Monoclinic ZrTa2NbN4 from first principles

The starting structure is that of NbN (Fm-3m), with 1/2 of the Nb replaced by Ta and 1/4 of the Nb replaced by Zr in one ordered arrangement.

How was it computed?
PBEsol: plane-wave DFT (GPAW), gave the structure
MACE-MPA-0: machine-learned potential, relaxed for itself

Computing times, on virtual CPUs of a shared server
Method | k-points | One run
PBEsol (GPAW) | 8×13×8 | 3.3 min on 8 CPUs
r2SCAN+rVV10 (VASP) | 8×13×8 | not given
MACE-MPA-0 | n/a | under 1 s on 1 CPU
One run is the wall time to compute the 8-atom cell from scratch, at fixed geometry with those k-points, plus any analysis of its bands, orbitals and charges, which differs between methods.

A machine-learned potential finds that this structure, once disturbed, distorts and gains at least 35 meV per atom. The density of states is a broadened average over interpolated bands, and can be 20% or more from the value at the Fermi level itself.

Where are the atoms?
data_ZrTa2NbN4
_symmetry_space_group_name_H-M 'P2/m'
_symmetry_Int_Tables_number 10
_cell_length_a 5.4
_cell_length_b 3.118
_cell_length_c 5.419
_cell_angle_alpha 90
_cell_angle_beta 109.44
_cell_angle_gamma 90
loop_
_atom_site_label
_atom_site_fract_x
_atom_site_fract_y
_atom_site_fract_z
N1 0.2512 0 0.2589
N2 0.2452 0.5 0.7398
Zr1 0.5 0 0
Nb1 0 0.5 0
Ta1 0 0 0.5
Ta2 0.5 0.5 0.5

What does the calculation predict?
Formation energy (eV/atom): PBEsol gives −1.339, MACE-MPA-0 gives −1.143
Volume per atom (Å³): PBEsol gives 10.76, MACE-MPA-0 gives 11.30
Bulk modulus (GPa): MACE-MPA-0 gives 321
Density of states at E_F (states/eV per atom): PBEsol gives 0.39

It has no band gap in PBEsol, and the states at the Fermi level are mainly Ta d and Nb d.

What is known of its stability?
At 0 K, MACE-MPA-0 finds it unstable, with imaginary vibration at the zone centre (down to 142i cm⁻¹).